Relaxed structures: Sr2Pd2Ga

Films of Sr2Pd2Ga with (100) faces were cut to different thicknesses. Each has the bulk's composition, and bare surfaces. Indices refer to the conventional cell of the ordered crystal (Immm). The in-plane lattice was held at the bulk's, and all atoms relaxed.

Sr2Pd2Ga (Immm), relaxed in PBEsol (VASP):
{"group": "Immm", "cell": {"a": 4.319, "b": 5.754, "c": 9.46}, "sites": [["Ga", "2b", 0, 0.5, 0.5], ["Pd", "4g", 0, 0.2445, 0], ["Sr", "4i", 0, 0, 0.3058]]}

Sr2Pd2Ga (Immm), relaxed in LDA (SIESTA):
{"group": "Immm", "cell": {"a": 4.284, "b": 5.659, "c": 9.285}, "sites": [["Ga", "2b", 0, 0.5, 0.5], ["Pd", "4g", 0, 0.2481, 0], ["Sr", "4i", 0, 0, 0.304]]}

The (100) surface of Sr2Pd2Ga (Immm), 4.3 Å film, relaxed in r2SCAN (VASP):
10
Lattice="5.8531 0 0 0 9.5637 0 0 0 15.1573" pbc="T T F"
Sr 2.927 2.216 6.247
Sr 2.927 7.347 6.247
Ga 0 0 6.257
Pd 1.336 4.782 7.12
Pd 4.517 4.782 7.12
Pd 1.591 0 8.038
Pd 4.262 0 8.038
Sr 0 2.565 8.91
Ga 2.927 4.782 8.9
Sr 0 6.998 8.91

The (100) surface of Sr2Pd2Ga (Immm), 4.3 Å film, relaxed in PBEsol (VASP):
10
Lattice="5.7548 0 0 0 9.4584 0 0 0 15.1573" pbc="T T F"
Ga 0 0 6.227
Sr 2.877 2.187 6.26
Sr 2.877 7.272 6.26
Pd 1.326 4.729 7.118
Pd 4.428 4.729 7.118
Pd 1.551 0 8.039
Pd 4.204 0 8.039
Sr 0 2.543 8.897
Ga 2.877 4.729 8.93
Sr 0 6.916 8.897

The (100) surface of Sr2Pd2Ga (Immm), 4.3 Å film, relaxed in LDA (SIESTA):
10
Lattice="5.6569 0 0 0 9.2845 0 0 0 15.1573" pbc="T T F"
Ga 0 0 6.242
Sr 2.828 2.129 6.292
Sr 2.828 7.155 6.292
Pd 1.308 4.642 7.088
Pd 4.349 4.642 7.088
Pd 1.52 0 8.069
Pd 4.136 0 8.069
Sr 0 2.513 8.865
Ga 2.828 4.642 8.915
Sr 0 6.771 8.865

The (100) surface of Sr2Pd2Ga (Immm), 6.5 Å film, relaxed in r2SCAN (VASP):
15
Lattice="5.8531 0 0 0 9.5637 0 0 0 17.3147" pbc="T T F"
Sr 2.927 2.023 6.301
Sr 2.927 7.541 6.301
Ga 0 0 6.67
Pd 1.413 4.782 6.705
Pd 4.44 4.782 6.705
Pd 1.529 0 8.657
Pd 4.324 0 8.657
Sr 0 2.861 8.657
Ga 2.927 4.782 8.657
Sr 0 6.702 8.657
Ga 0 0 10.644
Pd 1.413 4.782 10.61
Pd 4.44 4.782 10.61
Sr 2.927 2.023 11.014
Sr 2.927 7.541 11.014

The (100) surface of Sr2Pd2Ga (Immm), 6.5 Å film, relaxed in PBEsol (VASP):
15
Lattice="5.7548 0 0 0 9.4584 0 0 0 17.3147" pbc="T T F"
Sr 2.877 1.999 6.318
Sr 2.877 7.459 6.318
Ga 0 0 6.669
Pd 1.389 4.729 6.702
Pd 4.366 4.729 6.702
Pd 1.513 0 8.657
Pd 4.242 0 8.657
Sr 0 2.832 8.657
Ga 2.877 4.729 8.657
Sr 0 6.626 8.657
Ga 0 0 10.646
Pd 1.389 4.729 10.613
Pd 4.366 4.729 10.613
Sr 2.877 1.999 10.997
Sr 2.877 7.459 10.997

The (100) surface of Sr2Pd2Ga (Immm), 6.5 Å film, relaxed in LDA (SIESTA):
15
Lattice="5.6569 0 0 0 9.2845 0 0 0 17.3147" pbc="T T F"
Sr 2.828 1.955 6.37
Sr 2.828 7.33 6.37
Ga 0 0 6.663
Pd 1.353 4.642 6.712
Pd 4.304 4.642 6.712
Pd 1.49 0 8.657
Pd 4.166 0 8.657
Sr 0 2.77 8.657
Ga 2.828 4.642 8.657
Sr 0 6.514 8.657
Pd 1.353 4.642 10.603
Pd 4.304 4.642 10.603
Ga 0 0 10.652
Sr 2.828 1.955 10.945
Sr 2.828 7.33 10.945

The (100) surface of Sr2Pd2Ga (Immm), 8.6 Å film, relaxed in r2SCAN (VASP):
20
Lattice="5.8531 0 0 0 9.5637 0 0 0 19.472" pbc="T T F"
Sr 2.927 2.129 6.248
Sr 2.927 7.435 6.248
Ga 0 0 6.576
Pd 1.414 4.782 6.876
Pd 4.439 4.782 6.876
Pd 1.541 0 8.512
Pd 4.312 0 8.512
Sr 0 2.86 8.698
Sr 0 6.704 8.698
Ga 2.927 4.782 8.875
Ga 0 0 10.597
Sr 2.927 1.922 10.774
Sr 2.927 7.642 10.774
Pd 1.385 4.782 10.96
Pd 4.468 4.782 10.96
Pd 1.513 0 12.596
Pd 4.341 0 12.596
Ga 2.927 4.782 12.896
Sr 0 2.653 13.224
Sr 0 6.91 13.224

The (100) surface of Sr2Pd2Ga (Immm), 8.6 Å film, relaxed in PBEsol (VASP):
20
Lattice="5.7548 0 0 0 9.4584 0 0 0 19.472" pbc="T T F"
Sr 2.877 2.093 6.269
Sr 2.877 7.365 6.269
Ga 0 0 6.571
Pd 1.392 4.729 6.873
Pd 4.363 4.729 6.873
Pd 1.521 0 8.521
Pd 4.234 0 8.521
Sr 0 2.828 8.702
Sr 0 6.631 8.702
Ga 2.877 4.729 8.872
Ga 0 0 10.601
Sr 2.877 1.902 10.77
Sr 2.877 7.557 10.77
Pd 1.357 4.729 10.951
Pd 4.398 4.729 10.951
Pd 1.486 0 12.6
Pd 4.269 0 12.6
Ga 2.877 4.729 12.901
Sr 0 2.636 13.204
Sr 0 6.823 13.204

The (100) surface of Sr2Pd2Ga (Immm), 8.6 Å film, relaxed in LDA (SIESTA):
20
Lattice="5.6569 0 0 0 9.2845 0 0 0 19.472" pbc="T T F"
Sr 2.828 2.039 6.342
Sr 2.828 7.246 6.342
Ga 0 0 6.573
Pd 1.354 4.642 6.874
Pd 4.303 4.642 6.874
Pd 1.497 0 8.533
Pd 4.16 0 8.533
Sr 0 2.77 8.717
Sr 0 6.515 8.717
Ga 2.828 4.642 8.864
Ga 0 0 10.609
Sr 2.828 1.873 10.755
Sr 2.828 7.412 10.755
Pd 1.331 4.642 10.939
Pd 4.326 4.642 10.939
Pd 1.474 0 12.598
Pd 4.183 0 12.598
Ga 2.828 4.642 12.899
Sr 0 2.604 13.13
Sr 0 6.681 13.13
